Relaxed structures: La2Zn17

In La2Zn17, every La atom was replaced by Y, Ce or Gd. Each began in the structure of La2Zn17, and the atoms and the lattice relaxed within its symmetry.

Y2Zn17 (R-3m), relaxed in PBEsol (VASP):
{"group": "R-3m", "cell": {"a": 8.818, "c": 12.89}, "sites": [["Y", "6c", 0, 0, 0.3357], ["Zn", "6c", 0, 0, 0.0997], ["Zn", "9d", 0, 0.5, 0.5], ["Zn", "18f", 0, 0.2963, 0], ["Zn", "18h", 0.0084, 0.5042, 0.1527]]}

Ce2Zn17 (R-3m), spin-polarized, relaxed in PBEsol (VASP):
{"group": "R-3m", "cell": {"a": 8.875, "c": 13.002}, "sites": [["Ce", "6c", 0, 0, 0.3373], ["Zn", "6c", 0, 0, 0.0998], ["Zn", "9d", 0, 0.5, 0.5], ["Zn", "18f", 0, 0.2936, 0], ["Zn", "18h", 0.0071, 0.5035, 0.1527]]}
